Relaxed structures from a DFT study of C on O's site in Sc2O3 (Ia-3)

They can include metastable forms and reference structures, such as a clean host or a free molecule. Learned potentials proposed many of the starting structures, and made any amorphous part.

A periodic cell (CO47Sc32), relaxed in HSE06:
80
Lattice="0 0 -9.8336 0 9.8336 0 9.8336 0 0" pbc="T T T"
Sc 7.36 2.092 -9.824
Sc 2.474 2.827 -9.823
Sc 0.003 4.935 -9.81
Sc 4.928 4.909 -9.833
Sc 7.377 7.027 -9.825
Sc 2.456 7.715 -9.821
Sc 9.821 9.802 -9.81
O 3.527 1.296 -8.902
O 6.312 3.623 -8.884
O 1.378 6.222 -8.897
O 8.449 8.524 -8.906
O 8.905 1.389 -8.563
O 0.931 3.523 -8.563
O 6.192 0.932 -8.467
O 3.641 3.984 -8.46
O 5.862 6.3 -8.545
O 3.979 8.44 -8.55
O 8.542 5.86 -8.428
O 1.292 8.879 -8.442
Sc 4.917 2.451 -7.721
Sc 9.828 7.384 -7.705
Sc 2.809 0.01 -7.368
Sc 7.037 4.909 -7.364
Sc 2.142 4.957 -7.415
Sc 7.689 9.801 -7.401
Sc 0.008 2.44 -7.008
Sc 4.916 7.376 -7.026
O 1.296 0.919 -6.342
O 8.564 3.969 -6.276
O 3.639 5.876 -6.297
O 6.18 8.88 -6.3
O 3.995 1.378 -6.23
O 5.871 3.521 -6.202
O 0.954 6.331 -6.193
O 8.842 8.428 -6.218
O 8.318 1.256 -5.989
O 1.48 3.707 -5.989
O 6.315 6.201 -5.863
O 3.517 8.545 -5.859
Sc 7.384 2.746 -4.954
Sc 4.879 0.007 -4.925
Sc 9.749 0.096 -4.928
Sc 2.386 2.227 -4.945
Sc 0.087 4.882 -4.938
Sc 4.939 4.926 -4.916
Sc 2.461 7.06 -4.913
Sc 7.371 7.708 -4.918
O 6.268 1.276 -3.979
O 3.574 3.662 -3.985
O 8.469 6.115 -3.975
O 1.37 8.661 -3.96
C 0.364 2.061 -3.95
O 9.144 3.225 -3.737
O 3.982 6.316 -3.624
O 5.836 8.446 -3.623
O 3.517 0.979 -3.54
O 6.297 3.946 -3.537
O 1.307 5.889 -3.532
O 8.508 8.84 -3.525
Sc 4.906 2.457 -2.828
Sc 9.826 7.386 -2.818
Sc 2.81 4.91 -2.455
Sc 7.022 9.826 -2.458
Sc 7.702 4.947 -2.413
Sc 2.146 9.795 -2.398
Sc 4.919 7.372 -2.11
Sc 0.014 2.438 -1.922
O 6.217 5.853 -1.403
O 3.623 8.886 -1.396
O 8.509 0.896 -1.321
O 5.836 1.382 -1.304
O 3.989 3.533 -1.301
O 1.311 4.028 -1.326
O 8.884 6.323 -1.287
O 0.948 8.421 -1.283
O 1.415 1.265 -0.96
O 8.401 3.656 -0.958
O 3.543 6.207 -0.932
O 6.293 8.534 -0.935
Sc 4.913 0.004 -0.001

A periodic cell (CO47Sc32, charge -1, net moment 1 μB), relaxed in HSE06:
80
Lattice="0 0 -9.8336 0 9.8336 0 9.8336 0 0" pbc="T T T"
Sc 7.361 2.104 -9.831
Sc 2.446 2.829 -9.825
Sc 9.82 4.935 -9.826
O 3.535 1.302 -8.909
O 6.286 3.629 -8.889
O 1.379 6.218 -8.898
O 8.433 8.543 -8.902
O 3.975 8.443 -8.561
O 6.201 0.938 -8.459
O 8.88 1.395 -8.542
O 0.923 3.546 -8.541
O 5.847 6.305 -8.548
O 1.287 8.881 -8.459
O 3.617 3.983 -8.446
O 8.526 5.867 -8.441
Sc 4.92 2.456 -7.735
Sc 9.825 7.378 -7.732
Sc 2.817 0.003 -7.397
Sc 2.095 4.933 -7.382
Sc 7.015 4.915 -7.372
Sc 7.72 9.832 -7.379
Sc 0 2.455 -7.031
Sc 4.909 7.378 -7.03
O 1.301 0.953 -6.406
O 8.537 3.98 -6.299
O 3.625 5.858 -6.313
O 6.199 8.887 -6.318
O 4.021 1.352 -6.245
O 5.858 3.527 -6.207
O 0.935 6.311 -6.209
O 8.86 8.418 -6.241
O 8.435 1.288 -5.882
O 1.393 3.651 -5.89
O 6.303 6.21 -5.868
O 3.522 8.536 -5.869
Sc 2.484 2.141 -4.963
Sc 7.393 2.806 -4.907
Sc 0.006 4.894 -4.9
Sc 4.924 4.922 -4.918
Sc 2.455 7.018 -4.919
Sc 7.38 7.728 -4.925
Sc 0.031 9.831 -4.937
Sc 4.915 9.832 -4.925
O 6.316 1.29 -3.98
O 3.566 3.649 -3.992
O 8.445 6.206 -3.986
O 1.384 8.517 -3.991
C 0.911 1.498 -3.658
O 8.864 3.554 -3.607
O 3.973 6.309 -3.629
O 5.851 8.442 -3.632
O 3.659 0.934 -3.543
O 6.208 3.983 -3.53
O 1.29 5.849 -3.531
O 8.523 8.864 -3.538
Sc 4.915 2.456 -2.827
Sc 9.829 7.388 -2.82
Sc 7.036 0.002 -2.468
Sc 2.071 0.069 -2.502
Sc 2.799 4.896 -2.469
Sc 7.72 4.925 -2.459
Sc 4.898 7.388 -2.113
Sc 9.828 2.478 -2.033
O 6.191 5.866 -1.392
O 3.611 8.902 -1.399
O 8.501 0.932 -1.342
O 5.843 1.394 -1.301
O 3.971 3.528 -1.298
O 1.294 4.029 -1.337
O 8.878 6.323 -1.292
O 0.922 8.457 -1.301
O 1.367 1.309 -0.878
O 8.395 3.667 -0.905
O 3.518 6.21 -0.948
O 6.294 8.546 -0.948
Sc 4.903 0.006 -0.024
Sc 9.821 0 -0.004
Sc 4.905 4.923 -0.007
Sc 7.362 7.03 -0.007
Sc 2.441 7.741 -0.028

A periodic cell (CO47Sc32, charge -2), relaxed in HSE06:
80
Lattice="0 0 -9.8336 0 9.8336 0 9.8336 0 0" pbc="T T T"
Sc 2.433 2.821 -9.829
O 3.543 1.3 -8.908
O 6.288 3.631 -8.886
O 1.374 6.215 -8.906
O 8.438 8.538 -8.911
O 8.884 1.396 -8.55
O 6.208 0.939 -8.459
O 0.918 3.545 -8.546
O 5.845 6.305 -8.542
O 3.979 8.442 -8.548
O 1.293 8.876 -8.458
O 3.616 3.981 -8.444
O 8.525 5.862 -8.442
Sc 4.917 2.448 -7.733
Sc 9.823 7.385 -7.732
Sc 2.818 0.01 -7.386
Sc 2.092 4.933 -7.386
Sc 7.013 4.918 -7.37
Sc 7.728 9.831 -7.378
Sc 0.001 2.452 -7.023
Sc 4.909 7.381 -7.02
O 1.297 0.954 -6.425
O 8.536 3.989 -6.301
O 3.625 5.859 -6.316
O 6.198 8.888 -6.321
O 4.027 1.346 -6.248
O 5.855 3.532 -6.208
O 0.935 6.318 -6.214
O 8.849 8.416 -6.248
O 8.398 1.303 -5.915
O 1.392 3.672 -5.911
O 6.3 6.21 -5.863
O 3.524 8.535 -5.86
Sc 4.916 0.01 -4.923
Sc 0.042 0.066 -4.891
Sc 2.422 2.126 -4.916
Sc 7.396 2.815 -4.908
Sc 0.007 4.891 -4.9
Sc 4.913 4.917 -4.914
Sc 2.443 7.02 -4.916
Sc 7.391 7.738 -4.928
O 6.332 1.297 -3.978
O 3.558 3.649 -3.981
O 8.449 6.224 -3.991
O 1.38 8.488 -3.991
C 0.931 1.455 -3.661
O 8.818 3.611 -3.606
O 3.97 6.31 -3.627
O 5.851 8.441 -3.631
O 3.705 0.926 -3.529
O 6.192 3.992 -3.529
O 1.29 5.835 -3.532
O 8.515 8.866 -3.528
Sc 4.915 2.453 -2.827
Sc -0.001 7.396 -2.829
Sc 7.035 0.001 -2.467
Sc 2.069 0.081 -2.522
Sc 2.8 4.888 -2.468
Sc 7.717 4.933 -2.46
Sc 0.019 2.442 -2.123
Sc 4.898 7.39 -2.109
O 8.502 0.925 -1.352
O 6.185 5.869 -1.383
O 3.641 8.88 -1.372
O 5.847 1.394 -1.297
O 3.975 3.522 -1.292
O 1.297 4.024 -1.348
O 8.876 6.321 -1.295
O 0.923 8.446 -1.296
O 8.39 3.667 -0.91
O 3.515 6.202 -0.943
O 6.307 8.543 -0.945
O 1.37 1.304 -0.845
Sc 4.909 0.002 -0.019
Sc 9.832 0.007 -0.012
Sc 7.377 2.107 -0.006
Sc 4.902 4.918 -0.004
Sc 9.815 4.917 -0.008
Sc 7.368 7.025 -0.004
Sc 2.443 7.744 -0.027

A periodic cell (CO47Sc32, charge +4), relaxed in DD-RSH-CAM:
80
Lattice="0 0 -9.8336 0 9.8336 0 9.8336 0 0" pbc="T T T"
Sc 4.909 0.01 -9.778
Sc 0.023 4.949 -9.774
Sc 4.926 4.949 -9.827
Sc 7.391 7.036 -9.824
Sc 2.502 7.697 -9.804
Sc 7.308 2.2 -9.75
Sc 0.117 9.8 -9.722
O 3.516 1.301 -8.905
O 6.32 3.655 -8.887
O 1.394 6.233 -8.877
O 8.494 8.567 -8.904
O 8.894 1.398 -8.639
O 0.966 3.535 -8.542
O 3.639 3.986 -8.46
O 5.88 6.314 -8.545
O 3.973 8.467 -8.538
O 6.212 0.983 -8.444
O 8.554 5.875 -8.436
O 1.307 8.924 -8.394
Sc 4.934 2.509 -7.744
Sc 0.007 7.344 -7.723
Sc 2.848 0.004 -7.383
Sc 7.702 0.011 -7.412
Sc 2.139 4.945 -7.382
Sc 7.043 4.93 -7.375
Sc 4.908 7.368 -7.059
Sc 0.01 2.507 -7.035
O 4.048 1.394 -6.263
O 8.553 3.97 -6.294
O 3.646 5.876 -6.297
O 6.202 8.889 -6.323
O 1.358 1.002 -6.195
O 5.879 3.546 -6.213
O 0.964 6.329 -6.206
O 8.865 8.421 -6.187
O 8.495 1.262 -5.888
O 1.404 3.652 -5.873
O 6.322 6.216 -5.88
O 3.528 8.559 -5.87
Sc 2.687 2.247 -5.106
Sc 0.077 9.737 -5.145
Sc 0.024 4.95 -4.953
Sc 7.303 7.657 -5
Sc 4.903 9.82 -4.974
Sc 7.382 2.799 -4.938
Sc 4.956 4.947 -4.922
Sc 2.495 7.035 -4.933
O 6.213 1.294 -3.977
O 3.593 3.675 -3.993
O 1.352 8.586 -3.957
O 8.491 6.326 -3.934
O 3.433 1.034 -3.601
O 8.996 3.532 -3.642
O 4.002 6.326 -3.623
O 5.89 8.44 -3.65
O 6.271 3.974 -3.547
O 1.334 5.861 -3.534
O 8.621 9.168 -3.336
C 9.204 0.379 -2.858
Sc 4.91 2.531 -2.819
Sc 0.127 7.247 -2.738
Sc 2.864 4.952 -2.459
Sc 7.732 4.954 -2.464
Sc 2.198 9.749 -2.395
Sc 6.71 9.827 -2.442
Sc 4.935 7.329 -2.095
Sc 0.055 2.698 -2.049
O 8.652 0.812 -1.782
O 1.328 4.058 -1.363
O 6.244 5.863 -1.383
O 3.666 8.899 -1.39
O 5.897 1.418 -1.273
O 3.993 3.561 -1.304
O 8.921 6.276 -1.274
O 0.979 8.444 -1.249
O 1.366 1.337 -1.1
O 8.484 3.568 -0.956
O 3.561 6.231 -0.94
O 6.278 8.55 -0.926
Sc 2.495 2.833 -0.004

A periodic cell (CO47Sc32, charge +3, net moment 1 μB), relaxed in DD-RSH-CAM:
80
Lattice="0 0 -9.8336 0 9.8336 0 9.8336 0 0" pbc="T T T"
Sc 4.903 0.014 -9.81
Sc 7.324 2.178 -9.775
Sc 0.025 4.948 -9.795
Sc 2.5 7.701 -9.807
Sc 0.088 9.807 -9.765
O 3.524 1.307 -8.898
O 6.327 3.645 -8.898
O 1.395 6.229 -8.878
O 8.483 8.561 -8.897
O 8.896 1.397 -8.627
O 6.214 0.975 -8.46
O 0.963 3.54 -8.543
O 3.644 3.989 -8.461
O 5.878 6.312 -8.548
O 3.981 8.476 -8.538
O 8.555 5.875 -8.445
O 1.303 8.928 -8.4
Sc 4.94 2.501 -7.752
Sc 0.009 7.359 -7.725
Sc 2.838 0.002 -7.384
Sc 7.703 0.013 -7.414
Sc 2.138 4.945 -7.385
Sc 7.045 4.93 -7.379
Sc 4.913 7.376 -7.056
Sc 0.006 2.503 -7.036
O 4.044 1.397 -6.259
O 8.553 3.975 -6.296
O 3.649 5.877 -6.303
O 6.2 8.898 -6.316
O 1.34 1.002 -6.173
O 5.88 3.551 -6.217
O 0.962 6.327 -6.213
O 8.866 8.435 -6.183
O 8.471 1.277 -5.908
O 1.403 3.655 -5.875
O 6.327 6.226 -5.879
O 3.534 8.559 -5.875
Sc 2.676 2.24 -5.102
Sc 0.026 9.771 -5.082
Sc 7.318 7.678 -4.985
Sc 4.9 9.819 -4.955
Sc 7.386 2.799 -4.931
Sc 0.022 4.956 -4.946
Sc 4.957 4.952 -4.922
Sc 2.485 7.039 -4.931
O 6.214 1.296 -3.983
O 3.589 3.678 -3.997
O 1.374 8.564 -3.984
O 8.478 6.307 -3.947
O 3.416 1.034 -3.594
O 8.984 3.548 -3.639
O 4.001 6.331 -3.626
O 5.902 8.453 -3.642
O 6.262 3.973 -3.545
O 1.325 5.869 -3.538
O 8.665 9.1 -3.325
C 9.354 0.365 -2.808
Sc 4.904 2.515 -2.82
Sc 0.093 7.297 -2.756
Sc 6.819 0.006 -2.456
Sc 2.849 4.954 -2.462
Sc 7.733 4.955 -2.468
Sc 2.117 9.751 -2.403
Sc 0.014 2.639 -2.057
Sc 4.93 7.356 -2.099
O 8.68 0.791 -1.667
O 1.315 4.032 -1.38
O 6.238 5.871 -1.389
O 3.645 8.905 -1.397
O 5.905 1.413 -1.292
O 3.99 3.559 -1.308
O 8.911 6.281 -1.283
O 0.996 8.393 -1.226
O 1.386 1.34 -1.044
O 8.475 3.577 -0.958
O 3.562 6.228 -0.942
O 6.282 8.559 -0.938
Sc 2.485 2.83 -0.01
Sc 4.929 4.945 -0.004
Sc 7.389 7.039 0.001

A periodic cell (CO47Sc32, charge +2, net moment 2 μB), relaxed in DD-RSH-CAM:
80
Lattice="0 0 -9.8336 0 9.8336 0 9.8336 0 0" pbc="T T T"
Sc 4.916 0.001 -9.828
Sc 7.329 2.096 -9.824
Sc 2.492 2.826 -9.823
Sc 4.907 4.925 -9.822
Sc 0.006 4.973 -9.804
Sc 7.358 7.053 -9.803
Sc 2.461 7.71 -9.812
Sc 9.817 9.788 -9.806
O 3.528 1.299 -8.9
O 6.298 3.624 -8.893
O 1.379 6.221 -8.882
O 8.445 8.538 -8.884
O 8.89 1.39 -8.564
O 0.932 3.537 -8.562
O 6.2 0.945 -8.464
O 3.625 3.978 -8.462
O 5.861 6.298 -8.533
O 3.967 8.453 -8.54
O 8.54 5.865 -8.43
O 1.287 8.889 -8.437
Sc 4.913 2.46 -7.751
Sc 9.829 7.379 -7.732
Sc 2.803 0.001 -7.383
Sc 2.138 4.936 -7.398
Sc 7.031 4.919 -7.376
Sc 7.686 9.822 -7.397
Sc 0.001 2.455 -7.047
Sc 4.913 7.378 -7.03
O 1.298 0.95 -6.278
O 3.63 5.874 -6.284
O 6.196 8.88 -6.286
O 3.996 1.386 -6.233
O 5.846 3.526 -6.224
O 8.54 3.958 -6.248
O 0.959 6.336 -6.212
O 8.859 8.415 -6.221
O 8.397 1.256 -5.93
O 1.426 3.673 -5.928
O 6.308 6.204 -5.863
O 3.522 8.547 -5.865
Sc 2.554 2.194 -5.032
Sc 7.283 2.735 -5.021
Sc 0.067 4.992 -5.004
Sc 9.769 9.756 -5.015
Sc 4.937 4.943 -4.916
Sc 2.483 7.053 -4.907
Sc 7.347 7.7 -4.909
Sc 4.892 9.812 -4.917
O 6.249 1.273 -3.986
O 3.59 3.649 -3.988
O 8.462 6.108 -3.95
O 1.367 8.641 -3.954
C 0.339 2.068 -3.936
O 9.308 3.07 -3.793
O 3.489 0.993 -3.56
O 6.344 3.928 -3.552
O 3.982 6.309 -3.618
O 5.846 8.445 -3.619
O 8.527 8.855 -3.55
O 1.3 5.887 -3.549
Sc 4.915 2.459 -2.813
Sc 9.829 7.378 -2.797
Sc 2.812 4.931 -2.457
Sc 7.018 9.822 -2.459
Sc 7.643 5.014 -2.377
Sc 2.171 9.759 -2.386
Sc 4.909 7.382 -2.105
Sc 9.824 2.471 -1.783
O 6.189 5.881 -1.377
O 3.628 8.884 -1.382
O 8.523 0.926 -1.339
O 5.843 1.374 -1.308
O 3.979 3.549 -1.307
O 1.297 4.008 -1.337
O 8.861 6.341 -1.272
O 0.956 8.425 -1.278
O 1.403 1.271 -0.984
O 8.409 3.664 -0.984
O 3.532 6.214 -0.938
O 6.29 8.544 -0.939

A periodic cell (CO47Sc32, charge +1, net moment 1 μB), relaxed in DD-RSH-CAM:
80
Lattice="0 0 -9.8336 0 9.8336 0 9.8336 0 0" pbc="T T T"
Sc 7.334 2.101 -9.826
Sc 2.479 2.832 -9.816
Sc 4.904 4.926 -9.821
Sc 0.001 4.962 -9.811
Sc 7.357 7.055 -9.803
Sc 2.451 7.719 -9.826
Sc 9.813 9.805 -9.802
O 3.538 1.304 -8.903
O 6.295 3.629 -8.886
O 1.372 6.223 -8.888
O 8.444 8.536 -8.884
O 8.883 1.396 -8.556
O 0.925 3.544 -8.555
O 3.974 8.444 -8.555
O 6.195 0.941 -8.468
O 3.626 3.982 -8.455
O 5.858 6.299 -8.534
O 1.287 8.873 -8.453
O 8.537 5.866 -8.432
Sc 4.916 2.454 -7.74
Sc 9.827 7.381 -7.718
Sc 2.131 4.945 -7.401
Sc 7.031 4.919 -7.369
Sc 2.814 9.83 -7.398
Sc 7.686 9.819 -7.395
Sc 0.005 2.45 -7.031
Sc 4.912 7.378 -7.029
O 1.307 0.928 -6.378
O 8.544 3.97 -6.252
O 3.633 5.869 -6.288
O 6.191 8.881 -6.292
O 3.991 1.375 -6.237
O 5.861 3.519 -6.214
O 0.952 6.32 -6.2
O 8.86 8.432 -6.221
O 8.383 1.259 -5.941
O 1.439 3.677 -5.944
O 6.306 6.205 -5.863
O 3.523 8.54 -5.87
Sc 2.478 2.175 -5.021
Sc 7.333 2.74 -4.993
Sc 0.074 4.938 -4.968
Sc 9.802 9.828 -5.001
Sc 4.937 4.933 -4.918
Sc 2.477 7.054 -4.911
Sc 7.359 7.708 -4.919
Sc 4.884 9.82 -4.921
O 6.255 1.276 -3.989
O 3.582 3.646 -3.994
O 8.464 6.101 -3.954
O 1.375 8.645 -3.965
C 0.446 1.96 -3.862
O 9.346 3.049 -3.784
O 3.506 0.982 -3.558
O 3.984 6.306 -3.621
O 5.844 8.447 -3.621
O 8.521 8.851 -3.553
O 6.34 3.934 -3.544
O 1.306 5.892 -3.542
Sc 4.907 2.456 -2.823
Sc 9.829 7.389 -2.808
Sc 2.812 4.917 -2.457
Sc 7.023 9.828 -2.462
Sc 7.644 5.011 -2.368
Sc 2.122 9.821 -2.397
Sc 4.896 7.394 -2.106
Sc -0.001 2.457 -1.834
O 6.186 5.886 -1.376
O 3.603 8.902 -1.395
O 8.507 0.917 -1.322
O 5.837 1.379 -1.31
O 3.985 3.547 -1.303
O 1.305 4.019 -1.326
O 8.862 6.349 -1.274
O 0.941 8.441 -1.289
O 8.384 3.68 -0.98
O 1.402 1.274 -0.917
O 3.528 6.217 -0.942
O 6.284 8.545 -0.943
Sc 4.908 0.005 -0.007

A periodic cell (CO47Sc32), relaxed in DD-RSH-CAM:
80
Lattice="0 0 -9.8336 0 9.8336 0 9.8336 0 0" pbc="T T T"
Sc 7.358 2.093 -9.825
Sc 2.473 2.827 -9.823
Sc 0.004 4.937 -9.812
Sc 4.925 4.911 -9.83
Sc 7.374 7.03 -9.82
Sc 2.456 7.714 -9.819
Sc 9.819 9.805 -9.811
O 3.533 1.299 -8.903
O 6.305 3.62 -8.881
O 1.372 6.224 -8.892
O 8.455 8.523 -8.902
O 8.899 1.382 -8.56
O 0.933 3.531 -8.562
O 6.196 0.934 -8.474
O 3.637 3.98 -8.464
O 5.865 6.292 -8.54
O 3.975 8.444 -8.546
O 8.541 5.862 -8.434
O 1.292 8.877 -8.449
Sc 4.918 2.449 -7.722
Sc 9.826 7.384 -7.702
Sc 2.81 0.009 -7.371
Sc 7.04 4.908 -7.363
Sc 2.142 4.956 -7.413
Sc 7.684 9.801 -7.402
Sc 0.01 2.44 -7.016
Sc 4.917 7.376 -7.027
O 1.3 0.924 -6.346
O 8.565 3.963 -6.27
O 3.639 5.877 -6.293
O 6.181 8.876 -6.294
O 3.996 1.37 -6.235
O 5.875 3.525 -6.207
O 0.957 6.326 -6.196
O 8.839 8.433 -6.22
O 8.328 1.254 -5.991
O 1.475 3.705 -5.992
O 6.31 6.201 -5.865
O 3.522 8.541 -5.863
Sc 2.395 2.228 -4.952
Sc 7.386 2.742 -4.953
Sc 4.878 0.005 -4.925
Sc 9.755 0.086 -4.936
Sc 0.087 4.882 -4.936
Sc 4.943 4.925 -4.916
Sc 2.464 7.057 -4.914
Sc 7.369 7.706 -4.919
O 6.263 1.278 -3.979
O 3.585 3.658 -3.986
O 8.473 6.116 -3.967
O 1.368 8.653 -3.954
C 0.366 2.062 -3.949
O 9.139 3.234 -3.734
O 3.982 6.309 -3.621
O 5.838 8.449 -3.62
O 3.515 0.979 -3.544
O 6.304 3.945 -3.538
O 1.311 5.892 -3.536
O 8.504 8.836 -3.535
Sc 4.907 2.455 -2.826
Sc 9.827 7.386 -2.818
Sc 2.811 4.909 -2.457
Sc 7.022 9.825 -2.458
Sc 7.695 4.956 -2.406
Sc 2.145 9.795 -2.398
Sc 4.915 7.375 -2.109
Sc 0.008 2.448 -1.917
O 6.215 5.861 -1.392
O 3.617 8.885 -1.388
O 8.504 0.902 -1.315
O 5.838 1.375 -1.306
O 3.987 3.538 -1.304
O 1.313 4.027 -1.319
O 8.88 6.324 -1.287
O 0.952 8.427 -1.285
O 1.406 1.269 -0.962
O 8.401 3.66 -0.959
O 3.546 6.21 -0.935
O 6.288 8.531 -0.937
Sc 4.913 0.002 0

A periodic cell (CO47Sc32, charge -1, net moment 1 μB), relaxed in DD-RSH-CAM:
80
Lattice="0 0 -9.8336 0 9.8336 0 9.8336 0 0" pbc="T T T"
Sc 7.36 2.106 -9.829
Sc 2.446 2.826 -9.826
Sc 9.82 4.936 -9.825
O 3.542 1.304 -8.907
O 6.28 3.627 -8.885
O 1.374 6.221 -8.895
O 8.439 8.54 -8.9
O 3.974 8.448 -8.559
O 6.203 0.941 -8.463
O 8.877 1.39 -8.539
O 0.926 3.551 -8.539
O 3.614 3.98 -8.451
O 5.85 6.3 -8.545
O 1.29 8.878 -8.464
O 8.524 5.869 -8.446
Sc 4.92 2.456 -7.733
Sc 9.825 7.377 -7.732
Sc 2.817 0.002 -7.399
Sc 2.097 4.932 -7.382
Sc 7.017 4.915 -7.372
Sc 7.718 9.832 -7.38
Sc 0.001 2.454 -7.033
Sc 4.909 7.378 -7.032
O 1.304 0.955 -6.406
O 8.535 3.977 -6.294
O 3.623 5.86 -6.309
O 6.201 8.884 -6.313
O 4.021 1.346 -6.25
O 5.861 3.533 -6.209
O 0.938 6.306 -6.212
O 8.856 8.419 -6.247
O 8.441 1.29 -5.886
O 1.388 3.649 -5.895
O 6.297 6.212 -5.87
O 3.528 8.533 -5.872
Sc 2.49 2.146 -4.969
Sc 4.917 -0.001 -4.926
Sc 7.394 2.804 -4.905
Sc 0.005 4.893 -4.899
Sc 4.924 4.922 -4.918
Sc 2.455 7.018 -4.92
Sc 7.38 7.726 -4.926
Sc 0.029 9.822 -4.944
O 6.311 1.293 -3.977
O 3.574 3.648 -3.99
O 8.449 6.209 -3.983
O 1.379 8.51 -3.991
C 0.91 1.5 -3.658
O 8.856 3.566 -3.602
O 3.971 6.303 -3.627
O 5.853 8.448 -3.63
O 3.658 0.935 -3.549
O 6.209 3.981 -3.534
O 1.292 5.851 -3.537
O 8.519 8.859 -3.545
Sc 4.914 2.455 -2.826
Sc 9.829 7.388 -2.819
Sc 7.039 0.003 -2.468
Sc 2.074 0.062 -2.499
Sc 2.797 4.896 -2.469
Sc 7.716 4.927 -2.458
Sc 4.899 7.387 -2.115
Sc 9.821 2.486 -2.026
O 6.193 5.869 -1.385
O 3.611 8.898 -1.391
O 8.496 0.936 -1.332
O 5.845 1.389 -1.303
O 3.969 3.534 -1.3
O 1.296 4.029 -1.328
O 8.875 6.318 -1.294
O 0.924 8.46 -1.301
O 3.524 6.213 -0.95
O 6.289 8.544 -0.95
O 1.36 1.312 -0.878
O 8.396 3.669 -0.902
Sc 4.905 0.007 -0.023
Sc 9.821 0.001 -0.004
Sc 4.905 4.923 -0.007
Sc 7.362 7.032 -0.006
Sc 2.442 7.739 -0.027

A periodic cell (CO47Sc32, charge -2), relaxed in DD-RSH-CAM:
80
Lattice="0 0 -9.8336 0 9.8336 0 9.8336 0 0" pbc="T T T"
Sc 2.433 2.819 -9.827
O 3.55 1.302 -8.907
O 6.282 3.628 -8.882
O 1.368 6.218 -8.903
O 8.443 8.535 -8.909
O 6.21 0.941 -8.464
O 8.88 1.39 -8.548
O 0.92 3.552 -8.544
O 5.848 6.299 -8.539
O 3.978 8.447 -8.545
O 1.296 8.872 -8.464
O 3.613 3.979 -8.449
O 8.522 5.864 -8.447
Sc 4.918 2.448 -7.732
Sc 9.823 7.384 -7.731
Sc 2.819 0.009 -7.389
Sc 2.092 4.933 -7.386
Sc 7.015 4.916 -7.369
Sc 7.726 9.83 -7.38
Sc 0.002 2.45 -7.025
Sc 4.908 7.381 -7.021
O 1.301 0.957 -6.43
O 4.027 1.339 -6.253
O 8.535 3.984 -6.294
O 3.623 5.861 -6.31
O 8.844 8.418 -6.253
O 6.2 8.885 -6.315
O 5.858 3.537 -6.21
O 0.938 6.313 -6.216
O 8.401 1.303 -5.922
O 1.388 3.672 -5.918
O 6.295 6.211 -5.865
O 3.529 8.532 -5.863
Sc 4.918 0.01 -4.922
Sc 0.04 0.061 -4.899
Sc 2.426 2.132 -4.923
Sc 7.399 2.812 -4.905
Sc 0.007 4.889 -4.898
Sc 4.914 4.916 -4.913
Sc 2.444 7.02 -4.916
Sc 7.391 7.736 -4.928
O 6.329 1.299 -3.975
O 3.565 3.648 -3.98
O 8.454 6.227 -3.989
O 1.374 8.482 -3.99
C 0.926 1.46 -3.664
O 8.812 3.622 -3.6
O 3.968 6.305 -3.624
O 5.853 8.447 -3.628
O 3.707 0.928 -3.537
O 6.194 3.989 -3.533
O 1.293 5.835 -3.537
O 8.512 8.861 -3.535
Sc 4.915 2.453 -2.826
Sc -0.001 7.395 -2.829
Sc 7.038 0.002 -2.468
Sc 2.072 0.08 -2.522
Sc 2.798 4.887 -2.468
Sc 7.714 4.935 -2.46
Sc 0.014 2.449 -2.115
Sc 4.899 7.389 -2.11
O 6.187 5.872 -1.376
O 3.64 8.876 -1.365
O 8.497 0.929 -1.342
O 5.849 1.388 -1.3
O 3.972 3.528 -1.295
O 1.3 4.024 -1.338
O 8.873 6.317 -1.297
O 0.926 8.451 -1.299
O 8.393 3.667 -0.909
O 3.521 6.204 -0.945
O 6.303 8.54 -0.947
O 1.363 1.307 -0.84
Sc 4.91 0.001 -0.019
Sc 9.833 0.008 -0.011
Sc 7.376 2.108 -0.004
Sc 4.902 4.918 -0.004
Sc 9.816 4.919 -0.006
Sc 7.368 7.026 -0.003
Sc 2.443 7.743 -0.027
